Relaxed structures: AgGaO2

Superlattices of AgGaO2 and AgAlO2 were built with (0001) interfaces. Each has n planes of Ga and then n of Al, and n was varied. Each stands free: its atoms and lattice relaxed, so the two kinds of layer share one in-plane lattice. The two pure crystals are given unstrained, in the same structure.

AgGaO2 (R-3m), relaxed in HSE06:
{"group": "R-3m", "cell": {"a": 2.997, "c": 18.56}, "sites": [["Ag", "3a", 0, 0, 0], ["Ga", "3b", 0, 0, 0.5], ["O", "6c", 0, 0, 0.1129]]}

AgGaO2 (R-3m), relaxed in r2SCAN+D3(BJ):
{"group": "R-3m", "cell": {"a": 2.971, "c": 18.584}, "sites": [["Ag", "3a", 0, 0, 0], ["Ga", "3b", 0, 0, 0.5], ["O", "6c", 0, 0, 0.1127]]}

Ag2AlGaO4 (R-3m), 1 + 1 superlattice, relaxed in PBEsol:
{"group": "R-3m", "cell": {"a": 2.932, "c": 36.835}, "sites": [["Ag", "6c", 0, 0, 0.251], ["Al", "3a", 0, 0, 0], ["Ga", "3b", 0, 0, 0.5], ["O", "6c", 0, 0, 0.1945], ["O", "6c", 0, 0, 0.3077]]}

Ag2AlGaO4 (R-3m), 1 + 1 superlattice, relaxed in r2SCAN:
{"group": "R-3m", "cell": {"a": 2.931, "c": 37.045}, "sites": [["Ag", "6c", 0, 0, 0.251], ["Al", "3a", 0, 0, 0], ["Ga", "3b", 0, 0, 0.5], ["O", "6c", 0, 0, 0.1942], ["O", "6c", 0, 0, 0.3079]]}

Ag2AlGaO4 (R-3m), 1 + 1 superlattice, relaxed in r2SCAN+D3(BJ):
{"group": "R-3m", "cell": {"a": 2.918, "c": 36.955}, "sites": [["Ag", "6c", 0, 0, 0.249], ["Al", "3b", 0, 0, 0.5], ["Ga", "3a", 0, 0, 0], ["O", "6c", 0, 0, 0.1921], ["O", "6c", 0, 0, 0.3057]]}

Ag2AlGaO4 (R-3m), 2 + 2 superlattice, relaxed in HSE06:
{"group": "R-3m", "cell": {"a": 2.942, "c": 73.832}, "sites": [["Ag", "3a", 0, 0, 0], ["Ag", "3b", 0, 0, 0.5], ["Ag", "6c", 0, 0, 0.249], ["Al", "6c", 0, 0, 0.1255], ["Ga", "6c", 0, 0, 0.3755], ["O", "6c", 0, 0, 0.0284], ["O", "6c", 0, 0, 0.2206], ["O", "6c", 0, 0, 0.2774], ["O", "6c", 0, 0, 0.4715]]}

Ag2AlGaO4 (R-3m), 2 + 2 superlattice, relaxed in PBEsol:
{"group": "R-3m", "cell": {"a": 2.932, "c": 73.67}, "sites": [["Ag", "3a", 0, 0, 0], ["Ag", "3b", 0, 0, 0.5], ["Ag", "6c", 0, 0, 0.249], ["Al", "6c", 0, 0, 0.1255], ["Ga", "6c", 0, 0, 0.3755], ["O", "6c", 0, 0, 0.0283], ["O", "6c", 0, 0, 0.2206], ["O", "6c", 0, 0, 0.2772], ["O", "6c", 0, 0, 0.4717]]}

Ag2AlGaO4 (R-3m), 2 + 2 superlattice, relaxed in r2SCAN:
{"group": "R-3m", "cell": {"a": 2.931, "c": 74.091}, "sites": [["Ag", "3a", 0, 0, 0], ["Ag", "3b", 0, 0, 0.5], ["Ag", "6c", 0, 0, 0.251], ["Al", "6c", 0, 0, 0.3745], ["Ga", "6c", 0, 0, 0.1245], ["O", "6c", 0, 0, 0.0285], ["O", "6c", 0, 0, 0.2226], ["O", "6c", 0, 0, 0.2795], ["O", "6c", 0, 0, 0.4716]]}

Ag2AlGaO4 (R-3m), 2 + 2 superlattice, relaxed in r2SCAN+D3(BJ):
{"group": "R-3m", "cell": {"a": 2.918, "c": 73.911}, "sites": [["Ag", "3a", 0, 0, 0], ["Ag", "3b", 0, 0, 0.5], ["Ag", "6c", 0, 0, 0.251], ["Al", "6c", 0, 0, 0.3745], ["Ga", "6c", 0, 0, 0.1245], ["O", "6c", 0, 0, 0.0284], ["O", "6c", 0, 0, 0.2227], ["O", "6c", 0, 0, 0.2794], ["O", "6c", 0, 0, 0.4716]]}

Ag2AlGaO4 (P-3m1), 3 + 3 superlattice, relaxed in HSE06:
{"group": "P-3m1", "cell": {"a": 2.942, "c": 36.917}, "sites": [["Ag", "2c", 0, 0, 0.247], ["Ag", "2d", "1/3", "2/3", 0.4157], ["Ag", "2d", "1/3", "2/3", 0.9177], ["Al", "1a", 0, 0, 0], ["Al", "2d", "1/3", "2/3", 0.1647], ["Ga", "1b", 0, 0, 0.5], ["Ga", "2d", "1/3", "2/3", 0.6686], ["O", "2c", 0, 0, 0.1901], ["O", "2c", 0, 0, 0.3038], ["O", "2d", "1/3", "2/3", 0.3589], ["O", "2d", "1/3", "2/3", 0.4725], ["O", "2d", "1/3", "2/3", 0.8608], ["O", "2d", "1/3", "2/3", 0.9746]]}

Ag2AlGaO4 (P-3m1), 3 + 3 superlattice, relaxed in PBEsol:
{"group": "P-3m1", "cell": {"a": 2.933, "c": 36.837}, "sites": [["Ag", "2c", 0, 0, 0.2469], ["Ag", "2d", "1/3", "2/3", 0.4156], ["Ag", "2d", "1/3", "2/3", 0.9177], ["Al", "1a", 0, 0, 0], ["Al", "2d", "1/3", "2/3", 0.1646], ["Ga", "1b", 0, 0, 0.5], ["Ga", "2d", "1/3", "2/3", 0.6687], ["O", "2c", 0, 0, 0.1902], ["O", "2c", 0, 0, 0.3034], ["O", "2d", "1/3", "2/3", 0.3591], ["O", "2d", "1/3", "2/3", 0.4722], ["O", "2d", "1/3", "2/3", 0.861], ["O", "2d", "1/3", "2/3", 0.9744]]}

Ag2AlGaO4 (P-3m1), 3 + 3 superlattice, relaxed in r2SCAN:
{"group": "P-3m1", "cell": {"a": 2.931, "c": 37.048}, "sites": [["Ag", "2c", 0, 0, 0.247], ["Ag", "2d", "1/3", "2/3", 0.4157], ["Ag", "2d", "1/3", "2/3", 0.9177], ["Al", "1a", 0, 0, 0], ["Al", "2d", "1/3", "2/3", 0.1647], ["Ga", "1b", 0, 0, 0.5], ["Ga", "2d", "1/3", "2/3", 0.6686], ["O", "2c", 0, 0, 0.1901], ["O", "2c", 0, 0, 0.3038], ["O", "2d", "1/3", "2/3", 0.3589], ["O", "2d", "1/3", "2/3", 0.4724], ["O", "2d", "1/3", "2/3", 0.8607], ["O", "2d", "1/3", "2/3", 0.9746]]}

Ag2AlGaO4 (P-3m1), 3 + 3 superlattice, relaxed in r2SCAN+D3(BJ):
{"group": "P-3m1", "cell": {"a": 2.918, "c": 36.955}, "sites": [["Ag", "2c", 0, 0, 0.247], ["Ag", "2d", "1/3", "2/3", 0.4157], ["Ag", "2d", "1/3", "2/3", 0.9177], ["Al", "1a", 0, 0, 0], ["Al", "2d", "1/3", "2/3", 0.1646], ["Ga", "1b", 0, 0, 0.5], ["Ga", "2d", "1/3", "2/3", 0.6687], ["O", "2c", 0, 0, 0.1901], ["O", "2c", 0, 0, 0.3037], ["O", "2d", "1/3", "2/3", 0.3589], ["O", "2d", "1/3", "2/3", 0.4724], ["O", "2d", "1/3", "2/3", 0.8608], ["O", "2d", "1/3", "2/3", 0.9745]]}

AgAlO2 (R-3m), relaxed in r2SCAN+D3(BJ):
{"group": "R-3m", "cell": {"a": 2.867, "c": 18.34}, "sites": [["Ag", "3a", 0, 0, 0], ["Al", "3b", 0, 0, 0.5], ["O", "6c", 0, 0, 0.1146]]}
